Relaxed structures: CoPtSi2

Films of CoPtSi2 with (001) faces were cut to different thicknesses. Each has the bulk's composition, and bare surfaces. Indices refer to the conventional cell of the ordered crystal (P21). The in-plane lattice was held at the bulk's, and all atoms relaxed.

The (001) surface of CoPtSi2 (P21), 4.7 Å film, relaxed in r2SCAN (VASP):
8
Lattice="4.5186 0 0 0 4.6406 0 0 0 16.9381" pbc="T T F"
Pt 1.963 0.45 7.035
Si 4.188 4.183 7.067
Si 1.877 2.757 7.548
Co 4.213 1.89 7.754
Co 0.543 4.211 9.184
Si 2.879 0.437 9.391
Si 0.568 1.863 9.872
Pt 2.792 2.77 9.903

The (001) surface of CoPtSi2 (P21), 9.4 Å film, relaxed in r2SCAN (VASP):
16
Lattice="4.5186 0 0 0 4.6406 0 0 0 21.6486" pbc="T T F"
Si 1.195 2.774 6.57
Pt 1.745 0.443 6.915
Si 3.83 4.096 7.338
Co 4.037 1.758 8.061
Si 1.697 1.745 8.886
Co 0.747 3.92 9.083
Si 3.985 0.778 10.204
Pt 3.142 3.047 10.442
Pt 1.732 0.727 11.207
Si 0.889 3.099 11.444
Co 4.128 1.6 12.565
Si 3.178 4.065 12.763
Co 0.838 4.078 13.587
Si 1.045 1.776 14.311
Pt 3.13 2.763 14.734
Si 3.679 0.454 15.079

The (001) surface of CoPtSi2 (P21), 14.1 Å film, relaxed in r2SCAN (VASP):
24
Lattice="4.5186 0 0 0 4.6406 0 0 0 26.3591" pbc="T T F"
Si 1.275 2.737 6.522
Pt 1.805 0.401 6.899
Si 3.908 4.07 7.319
Co 4.091 1.742 8.052
Si 1.747 1.733 8.849
Co 0.798 3.93 9.114
Si 4 0.776 10.151
Pt 3.149 3.052 10.459
Pt 1.752 0.745 11.277
Si 0.855 3.09 11.393
Co 4.051 1.595 12.775
Si 3.248 3.973 12.804
Si 1.746 1.653 13.555
Co 0.943 3.915 13.584
Si 4.138 0.77 14.966
Pt 3.242 3.066 15.082
Pt 1.844 0.732 15.9
Si 0.994 3.096 16.209
Co 4.195 1.609 17.245
Si 3.246 4.053 17.51
Co 0.903 4.062 18.307
Si 1.086 1.75 19.04
Pt 3.188 2.721 19.46
Si 3.718 0.417 19.837
